YSc2Al2P5 (R3m)

This crystal was built from YSc2Al2N5 (R3m; itself made from ScN by substitution) by replacing N by P.

The geometry is from PBE (VASP, 520 eV cutoff) under symmetry constraints. Values from the machine-learned potential MACE-MPA-0 follow a separate relaxation.

Computing times, on virtual CPUs of a shared server
Method | k-points | One run
PBE (VASP) | 10×10×10 | 2.9 min on 8 CPUs
r2SCAN (VASP) | 10×10×10 | 11 min on 8 CPUs
MACE-MPA-0 | n/a | under 1 s on 1 CPU
One run is the wall time to compute the 10-atom cell from scratch, at fixed geometry with those k-points, plus any analysis of its bands, orbitals and charges, which differs between methods.

The density of states is a broadened average over interpolated bands, and can be 20% or more from the value at the Fermi level itself. The formation energy's elemental references include orthorhombic P.

The crystal is trigonal (R3m). Its primitive cell in POSCAR format:
YSc2Al2P5
1.0
-1.8717 -3.2419 0
1.8717 -3.2419 0
1.8717 1.0806 15.2878
P Al Sc Y
5 2 2 1
Direct
0.3906 0.3047 0.0859
0.1936 0.9032 0.2904
0.0133 0.4933 0.52
0.7989 0.1005 0.6984
0.604 0.698 0.906
0.9977 0.0012 0.9965
0.4045 0.7977 0.6068
0.794 0.603 0.191
0.2012 0.3994 0.8018
0.6021 0.1989 0.4032

Method | Formation energy (eV/atom) | Volume per atom (Å³) | Bulk modulus (GPa) | Density of states at E_F (states/eV per atom)
PBE | −0.989 | 18.55 | n/a | 0.15
MACE-MPA-0 | −0.967 | 18.41 | 94 | n/a

It has no band gap in PBE, and the states at the Fermi level are mainly P p, Sc d and Y d.

At 0 K, MACE-MPA-0 finds no imaginary vibration in a supercell of 40 atoms.